Zr4Ti2VBi (Amm2)

This crystal was built from Ti6NbBi (Amm2) by replacing 66.7% of the Ti by Zr in an ordered pattern, then replacing Nb by V.

Method
The geometry is from r2SCAN (our DFT code, 500 eV cutoff) under symmetry constraints. Values from the hybrid HSE06 (our DFT code), PBEsol (our DFT code) and the machine-learned potential MACE-MPA-0 follow a separate relaxation.

Computing times, on virtual CPUs of a shared AMD EPYC server
Method | k-points | One run
r2SCAN (our DFT code) | 8×7×7 | 2.1 min on 1 CPU
r2SCAN (VASP) | 8×7×7 | not given
PBEsol (our DFT code) | 8×7×7 | 75 s on 1 CPU
r2SCAN+SOC (our DFT code) | 8×7×7 | 2.4 min on 2 CPUs
HSE06 (our DFT code) | 7×6×6 | 84 s on 6 CPUs
HSE12s (our DFT code) | 7×6×6 | 88 s on 6 CPUs
MACE-MPA-0 | n/a | under 1 s on 1 CPU
One run is the wall time to compute the 8-atom cell from scratch, at fixed geometry with those k-points, plus any analysis of its bands, orbitals and charges, which differs between methods.

The cell's proportions changed by 68% as it relaxed. HSE06 tends to make a metal's bands too wide and its moments too large, so a GGA is often nearer to measurement. The density of states is a broadened average over interpolated bands, and can be 20% or more from the value at the Fermi level itself.

Structure
data_Zr4Ti2VBi
_symmetry_space_group_name_H-M 'Amm2'
_symmetry_Int_Tables_number 38
_cell_length_a 3.875
_cell_length_b 9.119
_cell_length_c 9.312
_cell_angle_alpha 90
_cell_angle_beta 90
_cell_angle_gamma 90
loop_
_atom_site_label
_atom_site_fract_x
_atom_site_fract_y
_atom_site_fract_z
Ti1 0 0 0.0082
Ti2 0.5 0 0.7537
Zr1 0 0.2658 0.2772
Zr2 0.5 0.2636 0.0256
V1 0 0 0.5249
Bi1 0.5 0 0.2692

Properties
Property | r2SCAN | HSE06 | PBEsol | MACE-MPA-0
Formation energy (eV/atom) | 0.000 | 0.001 | −0.009 | 0.005
Volume per atom (Å³) | 20.57 | 20.54 | 19.81 | 20.56
Bulk modulus (GPa) | n/a | n/a | 106 | 88
Density of states at E_F (states/eV per atom) | 1.14 | 0.71 | 1.29 | n/a
Shear modulus (GPa) | n/a | n/a | 34 | 29
Debye temperature from elasticity (K) | n/a | n/a | 264 | 245

It has no band gap in r2SCAN, and the states at the Fermi level are mainly Zr d and Ti d. It has none in HSE06 or HSE12s either.

Stability
At 0 K, PBEsol finds no imaginary vibration at the zone centre, though MACE-MPA-0 finds a vibration that is very soft or unstable.